Relaxed structures: InGa3Se3S

One point defect at a time was put into InGa3Se3S: S-on-Ga antisite (next to 1 Ga and 3 Se); Se vacancy (site 3 of 3); S interstitial. The perfect cell has 32 atoms. Its lattice was held, and the atoms relaxed.

A neutral S-on-Ga antisite (next to 1 Ga and 3 Se) in InGa3Se3S (P3m1), 32-atom cell, spin-polarized, relaxed in PBE+D3(BJ) (VASP):
32
Lattice="3.7859 -6.5574 0 -7.5718 0 0 0 0 -15.9093" pbc="T T T"
Ga -3.842 -4.339 -14.638
Ga -0.084 -4.254 -14.591
Ga -5.823 -1.079 -14.591
Ga -2.099 -0.974 -14.35
S 3.675 -6.511 -13.551
S 1.845 -3.251 -13.591
S -1.989 -3.206 -13.551
S -0.195 -6.445 -13.539
Se -1.897 -5.462 -10.576
Se 1.897 -5.451 -10.614
Se -3.795 -2.196 -10.614
Se 0.008 -2.191 -10.6
Ga -3.767 -0.011 -9.451
Ga -1.896 -3.263 -9.428
Ga 1.894 -3.28 -9.406
Ga -0.015 -0.005 -9.428
In -3.724 -0.036 -6.853
In -5.662 -3.288 -6.782
In -1.874 -3.271 -6.821
In 0.003 -0.02 -6.821
Se -1.839 -5.496 -5.477
Se 1.91 -5.483 -5.369
Se -3.761 -2.192 -5.369
Se 0.009 -2.191 -5.369
Se -3.413 -6.428 -2.55
Se -1.818 -3.667 -2.55
Se -5.631 -3.306 -2.267
Se -3.557 -0.133 -1.926
Ga -3.692 -4.426 -1.178
Ga -0.002 -4.323 -1.119
Ga -5.722 -1.116 -1.119
S -1.933 -1.07 -0.701

A neutral Se vacancy (site 3 of 3) in InGa3Se3S (P3m1), 32-atom cell, relaxed in PBE+D3(BJ) (VASP):
{"group": "P3m1", "cell": {"a": 7.572, "c": 15.909}, "sites": [["Ga", "1b", "1/3", "2/3", 0.0676], ["Ga", "1b", "1/3", "2/3", 0.9131], ["Ga", "1c", "2/3", "1/3", 0.5946], ["Ga", "3d", 0.1523, 0.3046, 0.5935], ["Ga", "3d", 0.3333, 0.1666, 0.9153], ["Ga", "3d", 0.3334, 0.1667, 0.0693], ["In", "1c", "2/3", "1/3", 0.4304], ["In", "3d", 0.1632, 0.3264, 0.4263], ["S", "1c", "2/3", "1/3", 0.8528], ["S", "3d", 0.1654, 0.3309, 0.8515], ["Se", "1a", 0, 0, 0.3312], ["Se", "1c", "2/3", "1/3", 0.1429], ["Se", "3d", 0.0031, 0.5016, 0.664], ["Se", "3d", 0.1674, 0.3347, 0.1422], ["Se", "3d", 0.5007, 0.0015, 0.3392]]}

A neutral S interstitial in InGa3Se3S (P3m1), 32-atom cell, relaxed in PBE+D3(BJ) (VASP):
33
Lattice="3.7859 -6.5574 0 -7.5718 0 0 0 0 -15.9093" pbc="T T T"
S -2.616 -0.675 -15.892
Ga 0.027 -4.501 -14.571
Ga -3.704 -4.419 -14.597
Ga -5.553 -1.051 -14.571
Ga -1.837 -1.125 -13.9
S -5.621 -3.312 -13.713
S -3.65 -6.545 -13.427
S -1.836 -3.403 -13.427
S -0.083 -6.509 -13.211
Se 1.88 -5.447 -10.591
Se -3.808 -2.183 -10.591
Se -0.007 -2.182 -10.602
Se -1.919 -5.449 -10.521
Ga -0.003 -6.556 -9.416
Ga 1.875 -3.268 -9.413
Ga -1.905 -3.246 -9.412
Ga -0.035 -0.006 -9.412
In 1.874 -3.268 -6.804
In -1.904 -3.23 -6.822
In -3.779 -0.004 -6.819
In -0.047 -0.015 -6.822
Se -1.921 -5.448 -5.483
Se 1.88 -5.449 -5.375
Se -3.806 -2.182 -5.375
Se -0.009 -2.181 -5.361
Se -0.11 -6.494 -2.741
Se -3.589 -6.521 -2.523
Se -1.826 -3.467 -2.523
Se -5.624 -3.31 -2.197
Ga -1.838 -1.125 -1.986
Ga 0.032 -4.524 -1.165
Ga -3.689 -4.427 -1.16
Ga -5.531 -1.045 -1.165
